Relaxed structures: RuAl

Superlattices of RuAl and CuAl were built with (001) interfaces. Each has n planes of Ru and then n of Cu, and n was varied. Each stands free: its atoms and lattice relaxed, so the two kinds of layer share one in-plane lattice. The two pure crystals are given unstrained, in the same structure.

RuAl (Pm-3m), relaxed in rSCAN (GPAW):
{"group": "Pm-3m", "cell": {"a": 2.984}, "sites": [["Al", "1b", 0.5, 0.5, 0.5], ["Ru", "1a", 0, 0, 0]]}

CuRuAl2 (P4/mmm), 1 + 1 superlattice, relaxed in r2SCAN (VASP):
{"group": "P4/mmm", "cell": {"a": 3.042, "c": 5.669}, "sites": [["Al", "2h", 0.5, 0.5, 0.2578], ["Cu", "1a", 0, 0, 0], ["Ru", "1b", 0, 0, 0.5]]}

CuRuAl2 (P4/mmm), 1 + 1 superlattice, relaxed in PBEsol (GPAW):
{"group": "P4/mmm", "cell": {"a": 3.045, "c": 5.664}, "sites": [["Al", "2h", 0.5, 0.5, 0.2573], ["Cu", "1a", 0, 0, 0], ["Ru", "1b", 0, 0, 0.5]]}

CuRuAl2 (P4/mmm), 1 + 1 superlattice, relaxed in rSCAN (GPAW):
{"group": "P4/mmm", "cell": {"a": 3.048, "c": 5.673}, "sites": [["Al", "2h", 0.5, 0.5, 0.258], ["Cu", "1a", 0, 0, 0], ["Ru", "1b", 0, 0, 0.5]]}

CuRuAl2 (P4/mmm), 2 + 2 superlattice, relaxed in r2SCAN (VASP):
{"group": "P4/mmm", "cell": {"a": 3.005, "c": 11.656}, "sites": [["Al", "1c", 0.5, 0.5, 0], ["Al", "1d", 0.5, 0.5, 0.5], ["Al", "2h", 0.5, 0.5, 0.2559], ["Cu", "2g", 0, 0, 0.1254], ["Ru", "2g", 0, 0, 0.3708]]}

CuRuAl2 (P4/mmm), 2 + 2 superlattice, relaxed in PBEsol (GPAW):
{"group": "P4/mmm", "cell": {"a": 3.004, "c": 11.664}, "sites": [["Al", "1c", 0.5, 0.5, 0], ["Al", "1d", 0.5, 0.5, 0.5], ["Al", "2h", 0.5, 0.5, 0.2554], ["Cu", "2g", 0, 0, 0.1256], ["Ru", "2g", 0, 0, 0.371]]}

CuRuAl2 (P4/mmm), 3 + 3 superlattice, relaxed in r2SCAN (VASP):
{"group": "P4/mmm", "cell": {"a": 3.017, "c": 17.298}, "sites": [["Al", "2h", 0.5, 0.5, 0.0829], ["Al", "2h", 0.5, 0.5, 0.2518], ["Al", "2h", 0.5, 0.5, 0.4155], ["Cu", "1a", 0, 0, 0], ["Cu", "2g", 0, 0, 0.1635], ["Ru", "1b", 0, 0, 0.5], ["Ru", "2g", 0, 0, 0.3271]]}

CuRuAl2 (P4/mmm), 3 + 3 superlattice, relaxed in PBEsol (GPAW):
{"group": "P4/mmm", "cell": {"a": 3.021, "c": 17.272}, "sites": [["Al", "2h", 0.5, 0.5, 0.083], ["Al", "2h", 0.5, 0.5, 0.2517], ["Al", "2h", 0.5, 0.5, 0.4157], ["Cu", "1a", 0, 0, 0], ["Cu", "2g", 0, 0, 0.1637], ["Ru", "1b", 0, 0, 0.5], ["Ru", "2g", 0, 0, 0.3274]]}

CuRuAl2 (P4/mmm), 4 + 4 superlattice, relaxed in r2SCAN (VASP):
{"group": "P4/mmm", "cell": {"a": 3.003, "c": 23.291}, "sites": [["Al", "1c", 0.5, 0.5, 0], ["Al", "1d", 0.5, 0.5, 0.5], ["Al", "2h", 0.5, 0.5, 0.1245], ["Al", "2h", 0.5, 0.5, 0.251], ["Al", "2h", 0.5, 0.5, 0.3729], ["Cu", "2g", 0, 0, 0.0609], ["Cu", "2g", 0, 0, 0.1852], ["Ru", "2g", 0, 0, 0.3076], ["Ru", "2g", 0, 0, 0.4363]]}

CuRuAl2 (P4/mmm), 4 + 4 superlattice, relaxed in PBEsol (GPAW):
{"group": "P4/mmm", "cell": {"a": 3.005, "c": 23.285}, "sites": [["Al", "1c", 0.5, 0.5, 0], ["Al", "1d", 0.5, 0.5, 0.5], ["Al", "2h", 0.5, 0.5, 0.1248], ["Al", "2h", 0.5, 0.5, 0.2512], ["Al", "2h", 0.5, 0.5, 0.3733], ["Cu", "2g", 0, 0, 0.061], ["Cu", "2g", 0, 0, 0.1856], ["Ru", "2g", 0, 0, 0.3082], ["Ru", "2g", 0, 0, 0.4366]]}

CuAl (Pm-3m), unstable to distortion according to a learned potential, relaxed in rSCAN (GPAW):
{"group": "Pm-3m", "cell": {"a": 2.962}, "sites": [["Al", "1b", 0.5, 0.5, 0.5], ["Cu", "1a", 0, 0, 0]]}
